Relaxed structures: Cu2NF

In Cu2NF, one N atom in 8 was replaced by C or O. All runs used one cell of 32 atoms, in which the atoms and the lattice relaxed.

C substituting for N in Cu2NF (P-4m2), 1 in 8, relaxed in PBEsol (VASP):
{"group": "I-42m", "cell": {"a": 8.088, "c": 11.172}, "sites": [["C", "2b", 0, 0, 0.5], ["Cu", "8i", 0.1225, 0.1225, 0.6113], ["Cu", "8i", 0.1267, 0.1267, 0.104], ["Cu", "16j", 0.1225, 0.3722, 0.3943], ["F", "4d", 0, 0.5, 0.25], ["F", "4e", 0, 0, 0.2469], ["F", "8i", 0.2484, 0.2484, 0.2498], ["N", "2a", 0, 0, 0], ["N", "4c", 0, 0.5, 0], ["N", "8i", 0.2451, 0.2451, 0.5008]]}

O substituting for N in Cu2NF (P-4m2), 1 in 8, relaxed in PBEsol (VASP):
{"group": "I-42m", "cell": {"a": 8.173, "c": 11.051}, "sites": [["Cu", "8i", 0.1238, 0.1238, 0.6068], ["Cu", "8i", 0.1292, 0.1292, 0.1082], ["Cu", "16j", 0.1246, 0.3746, 0.8947], ["F", "4d", 0, 0.5, 0.25], ["F", "4e", 0, 0, 0.2412], ["F", "8i", 0.2458, 0.2458, 0.7548], ["N", "2b", 0, 0, 0.5], ["N", "4c", 0, 0.5, 0], ["N", "8i", 0.2486, 0.2486, 0.5015], ["O", "2a", 0, 0, 0]]}
